Relaxed structures: ZrN

Films of ZrN with (10-10) faces were cut to different thicknesses. Each has the bulk's composition, and bare surfaces. The in-plane lattice was held at the bulk's, and all atoms relaxed.

ZrN (P63/mmc), relaxed in PBEsol (Quantum ESPRESSO):
{"group": "P6_3/mmc", "cell": {"a": 3.171, "c": 5.64}, "sites": [["N", "2d", "1/3", "2/3", 0.75], ["Zr", "2a", 0, 0, 0]]}

The (10-10) surface of ZrN (P63/mmc), 5.5 Å film, relaxed in PBEsol (Quantum ESPRESSO):
8
Lattice="3.1706 0 0 0 5.6402 0 0 0 17.5777" pbc="T T F"
N 0 4.23 6.82
Zr 1.585 2.879 7.418
Zr 1.585 5.582 7.418
N 0 1.41 8.355
N 1.585 4.23 9.222
Zr 0 0.059 10.16
Zr 0 2.761 10.16
N 1.585 1.41 10.757

The (10-10) surface of ZrN (P63/mmc), 8.2 Å film, relaxed in PBEsol (Quantum ESPRESSO):
12
Lattice="3.1706 0 0 0 5.6402 0 0 0 20.3243" pbc="T T F"
N 0 4.23 6.814
Zr 1.585 2.871 7.402
Zr 1.585 5.589 7.402
N 0 1.41 8.357
N 1.585 4.23 9.236
Zr 0 0 10.162
Zr 0 2.82 10.162
N 1.585 1.41 11.088
N 0 4.23 11.967
Zr 1.585 0.051 12.923
Zr 1.585 2.769 12.923
N 0 1.41 13.51

The (10-10) surface of ZrN (P63/mmc), 11.0 Å film, relaxed in PBEsol (Quantum ESPRESSO):
16
Lattice="3.1706 0 0 0 5.6402 0 0 0 23.0709" pbc="T T F"
N 0 4.23 6.796
Zr 1.585 2.874 7.386
Zr 1.585 5.586 7.386
N 0 1.41 8.364
N 1.585 4.23 9.231
Zr 0 0.006 10.142
Zr 0 2.814 10.142
N 1.585 1.41 11.065
N 0 4.23 12.005
Zr 1.585 2.826 12.929
Zr 1.585 5.634 12.929
N 0 1.41 13.84
N 1.585 4.23 14.707
Zr 0 0.054 15.685
Zr 0 2.766 15.685
N 1.585 1.41 16.275
